Relaxed structures: HfZrSi2

In HfZrSi2, one Si atom in 12 (next to 4 Hf, 2 Si and 3 Zr) was replaced by Ga, Ge or As. All runs used one cell of 24 atoms, in which the atoms and the lattice relaxed.

HfZrSi2 (Amm2), relaxed in PBEsol (VASP):
{"group": "Amm2", "cell": {"a": 3.728, "b": 3.702, "c": 9.818}, "sites": [["Hf", "2a", 0, 0, 0.3544], ["Si", "2a", 0, 0, 0.0788], ["Si", "2b", 0.5, 0, 0.921], ["Zr", "2b", 0.5, 0, 0.6459]]}

Ga substituting for Si (next to 4 Hf, 2 Si and 3 Zr) in HfZrSi2 (Amm2), 1 in 12, relaxed in r2SCAN (VASP):
{"group": "Imm2", "cell": {"a": 7.487, "b": 11.218, "c": 9.906}, "sites": [["Ga", "2a", 0, 0, 0.1685], ["Hf", "4c", 0.249, 0.5, 0.105], ["Hf", "8e", 0.2469, 0.3312, 0.6041], ["Si", "2b", 0, 0.5, 0.672], ["Si", "4c", 0.2499, 0, 0.3285], ["Si", "4d", 0, 0.1655, 0.6717], ["Si", "4d", 0, 0.3322, 0.1716], ["Si", "8e", 0.2499, 0.3334, 0.3282], ["Zr", "2a", 0, 0, 0.8922], ["Zr", "2b", 0, 0.5, 0.3965], ["Zr", "4d", 0, 0.1678, 0.398], ["Zr", "4d", 0, 0.333, 0.8961]]}

Ga substituting for Si (next to 4 Hf, 2 Si and 3 Zr) in HfZrSi2 (Amm2), 1 in 12, relaxed in PBEsol (VASP):
{"group": "Imm2", "cell": {"a": 7.462, "b": 11.127, "c": 9.857}, "sites": [["Ga", "2a", 0, 0, 0.1681], ["Hf", "4c", 0.2489, 0.5, 0.1048], ["Hf", "8e", 0.2469, 0.3314, 0.604], ["Si", "2b", 0, 0.5, 0.6714], ["Si", "4c", 0.2498, 0, 0.3291], ["Si", "4d", 0, 0.1654, 0.6712], ["Si", "4d", 0, 0.3322, 0.171], ["Si", "8e", 0.2499, 0.3334, 0.3289], ["Zr", "2a", 0, 0, 0.8923], ["Zr", "2b", 0, 0.5, 0.3964], ["Zr", "4d", 0, 0.1677, 0.3979], ["Zr", "4d", 0, 0.3331, 0.896]]}

Ge substituting for Si (next to 4 Hf, 2 Si and 3 Zr) in HfZrSi2 (Amm2), 1 in 12, relaxed in r2SCAN (VASP):
{"group": "Imm2", "cell": {"a": 7.493, "b": 11.216, "c": 9.883}, "sites": [["Ge", "2a", 0, 0, 0.3324], ["Hf", "4c", 0.2497, 0.5, 0.395], ["Hf", "8e", 0.2476, 0.3316, 0.8958], ["Si", "2b", 0, 0.5, 0.8284], ["Si", "4c", 0.2473, 0.5, 0.6694], ["Si", "4d", 0, 0.1658, 0.8285], ["Si", "4d", 0, 0.3332, 0.3285], ["Si", "8e", 0.2497, 0.3334, 0.1717], ["Zr", "2a", 0, 0, 0.6076], ["Zr", "2b", 0, 0.5, 0.1038], ["Zr", "4d", 0, 0.1669, 0.1036], ["Zr", "4d", 0, 0.3326, 0.604]]}

Ge substituting for Si (next to 4 Hf, 2 Si and 3 Zr) in HfZrSi2 (Amm2), 1 in 12, relaxed in PBEsol (VASP):
{"group": "Imm2", "cell": {"a": 7.472, "b": 11.12, "c": 9.834}, "sites": [["Ge", "2b", 0, 0.5, 0.6674], ["Hf", "4c", 0.2496, 0, 0.6048], ["Hf", "8e", 0.2477, 0.1682, 0.1041], ["Si", "2a", 0, 0, 0.1711], ["Si", "4c", 0.2474, 0, 0.331], ["Si", "4d", 0, 0.1669, 0.671], ["Si", "4d", 0, 0.3342, 0.1711], ["Si", "8e", 0.2497, 0.1666, 0.8289], ["Zr", "2a", 0, 0, 0.8962], ["Zr", "2b", 0, 0.5, 0.3926], ["Zr", "4d", 0, 0.1674, 0.3961], ["Zr", "4d", 0, 0.3332, 0.8964]]}

As substituting for Si (next to 4 Hf, 2 Si and 3 Zr) in HfZrSi2 (Amm2), 1 in 12, relaxed in r2SCAN (VASP):
{"group": "Imm2", "cell": {"a": 7.541, "b": 11.189, "c": 9.846}, "sites": [["As", "2b", 0, 0.5, 0.6663], ["Hf", "4c", 0.25, 0.5, 0.1055], ["Hf", "8e", 0.2475, 0.1679, 0.1048], ["Si", "2a", 0, 0, 0.1718], ["Si", "4c", 0.2421, 0, 0.3327], ["Si", "4d", 0, 0.1664, 0.6717], ["Si", "4d", 0, 0.3341, 0.1713], ["Si", "8e", 0.2494, 0.1664, 0.8282], ["Zr", "2a", 0, 0, 0.8958], ["Zr", "2b", 0, 0.5, 0.3917], ["Zr", "4d", 0, 0.1681, 0.396], ["Zr", "4d", 0, 0.3345, 0.8941]]}

As substituting for Si (next to 4 Hf, 2 Si and 3 Zr) in HfZrSi2 (Amm2), 1 in 12, relaxed in PBEsol (VASP):
{"group": "Imm2", "cell": {"a": 7.512, "b": 11.098, "c": 9.8}, "sites": [["As", "2a", 0, 0, 0.1664], ["Hf", "4c", 0.2499, 0, 0.6055], ["Hf", "8e", 0.2479, 0.3324, 0.6047], ["Si", "2b", 0, 0.5, 0.6712], ["Si", "4c", 0.2425, 0.5, 0.833], ["Si", "4d", 0, 0.166, 0.6707], ["Si", "4d", 0, 0.3337, 0.1711], ["Si", "8e", 0.2494, 0.3335, 0.3288], ["Zr", "2a", 0, 0, 0.892], ["Zr", "2b", 0, 0.5, 0.3957], ["Zr", "4d", 0, 0.1654, 0.394], ["Zr", "4d", 0, 0.3318, 0.896]]}
